Computed properties of Fe5Co4Pt2Ni3 (P4mm)

The starting structure is that of CoFe (Pm-3m), with 3/7 of the Co replaced by Ni and 2/7 of the Fe replaced by Pt in one ordered arrangement.

Method
VASP relaxed the cell in PBE, with PBE PAW potentials (Fe, Co, Ni, Pt), a 450 eV cutoff, Gaussian smearing of 0.1 eV. A copy was also relaxed with the machine-learned potential SevenNet-l3i5.

Computing times, on virtual CPUs of a shared server
Method | k-points | One run
PBE (VASP) | 12×12×2 | 4.7 min on 16 CPUs
SevenNet-l3i5 | n/a | 1.4 s on 1 CPU
One run is the wall time to compute the 14-atom cell from scratch, at fixed geometry with those k-points, plus any analysis of its bands, orbitals and charges, which differs between methods.

A machine-learned potential finds that this structure, once disturbed, distorts and gains at least 8 meV per atom. The density of states is a broadened average over interpolated bands, and can be 20% or more from the value at the Fermi level itself. The spins were started parallel, and another order may lie lower. The k-mesh alone can make changes of about 3% in the density of states, so its trend here is hardly resolved.

Structure
Tetragonal, P4mm (No. 99), with a = 2.885 Å, c = 20.282 Å
Fe 1a (0, 0, 0.1439), 1a (0, 0, 0.4357), 1a (0, 0, 0.5739), 1a (0, 0, 0.7106), 1a (0, 0, 0.8493)
Co 1b (1/2, 1/2, 0.0790), 1b (1/2, 1/2, 0.5052), 1b (1/2, 1/2, 0.6433), 1b (1/2, 1/2, 0.9109)
Ni 1b (1/2, 1/2, 0.2090), 1b (1/2, 1/2, 0.3735), 1b (1/2, 1/2, 0.7791)
Pt 1a (0, 0, 0.9953), 1a (0, 0, 0.2913)

Stability
At 0 K, SevenNet-l3i5 finds it unstable, with imaginary vibration in a supercell of 56 atoms (down to 55i cm⁻¹).

Properties
Property | PBE | SevenNet-l3i5
Formation energy (eV/atom) | −0.039 | −0.079
Spin moment per atom (μB) | 1.68 | n/a
Volume per atom (Å³) | 12.05 | 11.89
Bulk modulus (GPa) | n/a | 160
Density of states within 0.4 eV of E_F (states/eV per atom) | 0.99 | n/a

It has no band gap in PBE, and the states at the Fermi level are mainly Fe d, Ni d and Co d.